Relaxed structures: Sn2ZrTiO6

Hydrostatic pressure was applied to Sn2ZrTiO6. The atoms and the lattice relaxed at each pressure.

Sn2ZrTiO6 (P4/mmm), unstable to distortion according to a learned potential, relaxed in PBEsol (VASP):
{"group": "P4/mmm", "cell": {"a": 4.04, "c": 7.992}, "sites": [["O", "2e", 0, 0.5, 0.5], ["O", "2f", 0, 0.5, 0], ["O", "2h", 0.5, 0.5, 0.2369], ["Sn", "2g", 0, 0, 0.234], ["Ti", "1c", 0.5, 0.5, 0], ["Zr", "1d", 0.5, 0.5, 0.5]]}

Sn2ZrTiO6 (P4/mmm), at 4 GPa, relaxed in PBEsol (VASP):
{"group": "P4/mmm", "cell": {"a": 4.01, "c": 7.936}, "sites": [["O", "2e", 0, 0.5, 0.5], ["O", "2f", 0, 0.5, 0], ["O", "2h", 0.5, 0.5, 0.2373], ["Sn", "2g", 0, 0, 0.2349], ["Ti", "1c", 0.5, 0.5, 0], ["Zr", "1d", 0.5, 0.5, 0.5]]}

Sn2ZrTiO6 (P4/mmm), at 8 GPa, relaxed in PBEsol (VASP):
{"group": "P4/mmm", "cell": {"a": 3.984, "c": 7.885}, "sites": [["O", "2e", 0, 0.5, 0.5], ["O", "2f", 0, 0.5, 0], ["O", "2h", 0.5, 0.5, 0.2376], ["Sn", "2g", 0, 0, 0.2356], ["Ti", "1c", 0.5, 0.5, 0], ["Zr", "1d", 0.5, 0.5, 0.5]]}

Sn2ZrTiO6 (P4/mmm), at 12 GPa, relaxed in PBEsol (VASP):
{"group": "P4/mmm", "cell": {"a": 3.959, "c": 7.838}, "sites": [["O", "2e", 0, 0.5, 0.5], ["O", "2f", 0, 0.5, 0], ["O", "2h", 0.5, 0.5, 0.2378], ["Sn", "2g", 0, 0, 0.2362], ["Ti", "1c", 0.5, 0.5, 0], ["Zr", "1d", 0.5, 0.5, 0.5]]}
